Relaxed structures: SrO2

Biaxial strain was applied to SrO2 in the (001) plane. Positive strain is tensile. The atoms and the rest of the lattice relaxed, so that the only stress is the imposed one.

SrO2 (C2/c), relaxed in r2SCAN (VASP):
{"group": "C2/c", "cell": {"a": 7.252, "b": 3.824, "c": 7.454, "beta": 118.78}, "sites": [["O", "8f", 0.2353, 0.1623, 0.5826], ["Sr", "4e", 0, 0.1613, 0.75]]}

SrO2 (C2/c), -0.75% biaxial strain in the (001) plane, relaxed in r2SCAN (VASP):
{"group": "C2/c", "cell": {"a": 7.2, "b": 3.794, "c": 7.486, "beta": 118.61}, "sites": [["O", "8f", 0.2336, 0.1636, 0.0817], ["Sr", "4e", 0, 0.1626, 0.25]]}

SrO2 (C2/c), -0.75% biaxial strain in the (001) plane, relaxed in PBEsol (VASP):
{"group": "C2/c", "cell": {"a": 7.12, "b": 3.796, "c": 7.399, "beta": 117.89}, "sites": [["O", "8f", 0.2371, 0.1578, 0.5825], ["Sr", "4e", 0, 0.1569, 0.75]]}

SrO2 (C2/c), -1.5% biaxial strain in the (001) plane, relaxed in r2SCAN (VASP):
{"group": "C2/c", "cell": {"a": 7.146, "b": 3.765, "c": 7.516, "beta": 118.36}, "sites": [["O", "8f", 0.0987, 0.4147, 0.5807], ["Sr", "4e", 0, 0.0864, 0.25]]}

SrO2 (C2/c), -1.5% biaxial strain in the (001) plane, relaxed in PBEsol (VASP):
{"group": "C2/c", "cell": {"a": 7.066, "b": 3.767, "c": 7.432, "beta": 117.63}, "sites": [["O", "8f", 0.2359, 0.1584, 0.0817], ["Sr", "4e", 0, 0.1573, 0.25]]}

SrO2 (C2/c), -2.25% biaxial strain in the (001) plane, relaxed in r2SCAN (VASP):
{"group": "C2/c", "cell": {"a": 7.092, "b": 3.736, "c": 7.53, "beta": 117.91}, "sites": [["O", "8f", 0.0994, 0.4157, 0.5798], ["Sr", "4e", 0, 0.0853, 0.25]]}

SrO2 (C2/c), -2.25% biaxial strain in the (001) plane, relaxed in PBEsol (VASP):
{"group": "C2/c", "cell": {"a": 7.012, "b": 3.738, "c": 7.465, "beta": 117.37}, "sites": [["O", "8f", 0.2346, 0.1589, 0.5809], ["Sr", "4e", 0, 0.1576, 0.75]]}

SrO2 (C2/c), -2.25% biaxial strain in the (001) plane, other dimensions held, relaxed in r2SCAN (VASP):
{"group": "C2/c", "cell": {"a": 7.091, "b": 3.736, "c": 7.418, "beta": 118.28}, "sites": [["O", "8f", 0.2305, 0.1671, 0.5812], ["Sr", "4e", 0, 0.1682, 0.75]]}

SrO2 (C2/c), -2.25% biaxial strain in the (001) plane, other dimensions held, relaxed in PBEsol (VASP):
{"group": "C2/c", "cell": {"a": 7.012, "b": 3.738, "c": 7.329, "beta": 117.63}, "sites": [["O", "8f", 0.2344, 0.1605, 0.5823], ["Sr", "4e", 0, 0.1614, 0.75]]}
